Relaxed structures: BiRuAl2O6

In BiRuAl2O6 at 5 GPa, every O atom was replaced by S or Se. Each began in the structure of BiRuAl2O6, and the atoms and the lattice relaxed at 5 GPa within its symmetry.

BiRuAl2S6 (R3), at 5 GPa, relaxed in PBEsol (VASP):
{"group": "R3", "cell": {"a": 6.164, "c": 16.275}, "sites": [["Al", "3a", 0, 0, 0.2057], ["Al", "3a", 0, 0, 0.7236], ["Bi", "3a", 0, 0, 0.9995], ["Ru", "3a", 0, 0, 0.5192], ["S", "9b", 0.0151, 0.669, 0.7879], ["S", "9b", 0.0877, 0.361, 0.2807]]}

BiRuAl2Se6 (R3), at 5 GPa, relaxed in PBEsol (VASP):
{"group": "R3", "cell": {"a": 6.481, "c": 17.12}, "sites": [["Al", "3a", 0, 0, 0.2754], ["Al", "3a", 0, 0, 0.7955], ["Bi", "3a", 0, 0, 0.9992], ["Ru", "3a", 0, 0, 0.4804], ["Se", "9b", 0.0143, 0.6696, 0.5461], ["Se", "9b", 0.0274, 0.4168, 0.0524]]}
